Computed properties of Nb2WMo8 (C2/m)

The starting structure is a calculated one from the Alexandria database (agm005971683).

How was it computed?
Our DFT code relaxed the cell in r2SCAN, with our DFT code's soft PAW datasets, plane waves to 500 eV, Gaussian smearing of 0.1 eV. That geometry also served for the hybrid HSE06 (our DFT code). A copy was also relaxed with PBEsol (our DFT code) and the machine-learned potential MACE-MPA-0.

Computing times, on virtual CPUs of a shared AMD EPYC server
Method | k-points | One run
r2SCAN (our DFT code) | 10×5×10 | 83 s on 4 CPUs
r2SCAN (VASP) | 10×5×10 | not given
PBEsol (our DFT code) | 10×5×10 | 79 s on 2 CPUs
r2SCAN+SOC (our DFT code) | 10×5×10 | 2.1 min on 6 CPUs
HSE06 (our DFT code) | 10×5×10 | 2 min on 16 CPUs
MACE-MPA-0 | n/a | under 1 s on 1 CPU
One run is the wall time to compute the 11-atom cell from scratch, at fixed geometry with those k-points, plus any analysis of its bands, orbitals and charges, which differs between methods.

HSE06 tends to make a metal's bands too wide and its moments too large, so a GGA is often nearer to measurement. The density of states is a broadened average over interpolated bands, and can be 20% or more from the value at the Fermi level itself.

Where are the atoms?
{"space_group": "C2/m (No. 12)", "abc_angstrom": [16.227, 3.169, 7.113], "angles": [90, 105.27, 90], "sites": [["Nb", "4i", 0.2741, 0, 0.3603], ["Mo", "4i", 0.0887, 0, 0.4507], ["Mo", "4i", 0.82, 0, 0.0896], ["Mo", "4i", 0.6346, 0, 0.1768], ["Mo", "4i", 0.4558, 0, 0.2742], ["W", "2a", 0, 0, 0]]}

What does the calculation predict?
Property | r2SCAN | HSE06 | PBEsol | MACE-MPA-0
Formation energy (eV/atom) | −0.059 | n/a | −0.058 | −0.062
Volume per atom (Å³) | 16.04 | n/a | 15.71 | 16.17
Bulk modulus (GPa) | n/a | n/a | 265 | 300
Density of states within 0.4 eV of E_F (states/eV per atom) | 0.50 | 0.40 | 0.54 | n/a
Shear modulus (GPa) | n/a | n/a | 118 | 107
Debye temperature from elasticity (K) | n/a | n/a | 437 | 420
Highest phonon at Γ (cm⁻¹) | n/a | n/a | 265 | 262

It has no band gap in r2SCAN, and the states at the Fermi level are mainly Mo d. It has none in HSE06 either.

What is known of its stability?
At 0 K, PBEsol finds no imaginary vibration at the zone centre.